Relaxed structures: Zr3WRu2Si3

The amount of Hf in Zr3WRu2Si3 was varied, by putting it in place of one Zr atom (site 1 of 2) in cells of 27 and 18 atoms. In each cell the atoms and the lattice relaxed.

Zr3WRu2Si3 (Amm2), relaxed in PBEsol (VASP):
{"group": "Amm2", "cell": {"a": 3.498, "b": 11.78, "c": 6.912}, "sites": [["Ru", "4d", 0, 0.1246, 0.8752], ["Si", "2b", 0.5, 0, 0.9911], ["Si", "4d", 0, 0.1679, 0.5018], ["W", "2a", 0, 0, 0.2491], ["Zr", "2b", 0.5, 0, 0.5908], ["Zr", "4e", 0.5, 0.2027, 0.2075]]}

Zr3WRu2Si3 (Amm2), relaxed in r2SCAN (VASP):
{"group": "Amm2", "cell": {"a": 3.513, "b": 11.864, "c": 6.956}, "sites": [["Ru", "4d", 0, 0.1243, 0.8754], ["Si", "2b", 0.5, 0, 0.9922], ["Si", "4d", 0, 0.1677, 0.5012], ["W", "2a", 0, 0, 0.2493], ["Zr", "2b", 0.5, 0, 0.591], ["Zr", "4e", 0.5, 0.2026, 0.2072]]}

Hf substituting for Zr (site 1 of 2) in Zr3WRu2Si3 (Amm2), 11.1% Hf, relaxed in PBEsol (VASP):
27
Lattice="-3.4977 -5.8856 -3.4494 3.4977 -5.8856 3.4494 -3.4982 0 6.8994" pbc="T T T"
W -3.491 -5.886 -1.728
Si -3.492 -7.859 0.015
Si -0.008 -7.857 0.014
Si -3.492 -3.912 0.015
Si -0.008 -3.915 0.014
Zr -5.242 -5.886 0.626
Hf -1.75 -5.886 0.632
Zr -1.747 -9.387 1.433
Zr -1.747 -2.384 1.433
Ru -3.492 -7.351 2.584
Ru -0.008 -7.349 2.583
Ru -3.492 -4.421 2.584
Ru -0.008 -4.422 2.583
Si -5.245 -5.886 3.385
Si -1.752 -5.886 3.387
Si 1.75 -5.886 3.386
Si -3.498 -9.797 3.463
Si -3.498 -1.975 3.463
Zr -5.248 -8.274 4.882
Zr -1.749 -8.273 4.883
Zr -5.248 -3.497 4.882
Zr -1.749 -3.498 4.883
W -3.504 -5.886 5.17
W 0.001 -5.886 5.165
Ru -3.497 -10.303 6.04
Ru -3.497 -1.468 6.04
Zr -1.754 -5.886 7.525

Hf substituting for Zr (site 1 of 2) in Zr3WRu2Si3 (Amm2), 16.7% Hf, relaxed in PBEsol (VASP):
{"group": "Imm2", "cell": {"a": 6.981, "b": 11.78, "c": 6.901}, "sites": [["Hf", "2a", 0, 0, 0.6584], ["Ru", "8e", 0.2463, 0.1246, 0.3756], ["Si", "2a", 0, 0, 0.2578], ["Si", "2b", 0, 0.5, 0.7608], ["Si", "8e", 0.2495, 0.1675, 0.7478], ["W", "4c", 0.2499, 0, 0.0006], ["Zr", "2b", 0, 0.5, 0.159], ["Zr", "4d", 0, 0.2031, 0.0417], ["Zr", "4d", 0, 0.298, 0.5429]]}

Hf substituting for Zr (site 1 of 2) in Zr3WRu2Si3 (Amm2), 16.7% Hf, relaxed in r2SCAN (VASP):
{"group": "Imm2", "cell": {"a": 7.005, "b": 11.864, "c": 6.944}, "sites": [["Hf", "2b", 0, 0.5, 0.3417], ["Ru", "8e", 0.2452, 0.3755, 0.6244], ["Si", "2a", 0, 0, 0.24], ["Si", "2b", 0, 0.5, 0.7433], ["Si", "8e", 0.2494, 0.3328, 0.2519], ["W", "4c", 0.2499, 0.5, 0.9996], ["Zr", "2a", 0, 0, 0.8413], ["Zr", "4d", 0, 0.2017, 0.4567], ["Zr", "4d", 0, 0.297, 0.9581]]}
